La3CuAl3Si2 (P-62m)

This crystal was built from La3PdAl3Si2 (P-62m) by replacing Pd by Cu.

Method
The geometry is from r2SCAN (our DFT code, 500 eV cutoff) under symmetry constraints. Values from the hybrid HSE06 (our DFT code) and PBEsol (our DFT code) follow a separate relaxation.

Computing times, on virtual CPUs of a shared AMD EPYC server
Method | k-points | One run
r2SCAN (our DFT code) | 5×5×7 | 40 s on 1 CPU
PBEsol (our DFT code) | 5×5×7 | 25 s on 1 CPU
MS1 (VASP) | 5×5×7 | not given
LAK (VASP) | 5×5×7 | not given
HSE03 (our DFT code) | 5×5×7 | 59 s on 4 CPUs
HSE06 (our DFT code) | 5×5×7 | 66 s on 4 CPUs
One run is the wall time to compute the 9-atom cell from scratch, at fixed geometry with those k-points, plus any analysis of its bands, orbitals and charges, which differs between methods.

The resistivity is only the part that phonons cause in a perfect, ordered crystal, by the Boltzmann equation with harmonic phonons and no thermal expansion. In tests, half of 74 compounds measured 1.1 to 2 times r2SCAN's value, or 1.2 to 2.1 times PBEsol's, in part from their defects. A quarter measured more, carbides often several times as much, and a few about a third less than was computed. With a mean free path under about 3 nm a real metal's resistivity begins to saturate. That is left out, and may be why PBEsol puts titanium's and vanadium's about 25% high. Vanadium's is 60% high in r2SCAN, which makes its coupling too strong. The mean over directions is the inverse of the mean conductivity, and is near a polycrystal's value. HSE06 tends to make a metal's bands too wide and its moments too large, so a GGA is often nearer to measurement.

Structure
{"space_group": "P-62m (No. 189)", "abc_angstrom": [7.243, 7.243, 4.39], "angles": [90, 90, 120], "sites": [["Al", "3g", 0, 0.7738, 0.5], ["Si", "2d", 0.3333, 0.6667, 0.5], ["Cu", "1a", 0, 0, 0], ["La", "3f", 0, 0.4055, 0]]}

Properties
Property | Method and value
Formation energy (eV/atom) | r2SCAN gives −0.581, HSE06 gives −0.620, PBEsol gives −0.567
Volume per atom (Å³) | r2SCAN gives 22.16, HSE06 gives 22.05, PBEsol gives 21.34
Resistivity from phonons at 300 K (mean over directions), in μΩ cm | r2SCAN gives 116, PBEsol gives 86
Bulk modulus (GPa) | PBEsol gives 79

It has no band gap in r2SCAN. It has none in HSE03 or HSE06 either.

Stability
At 0 K, r2SCAN finds no imaginary vibration in a supercell of 108 atoms.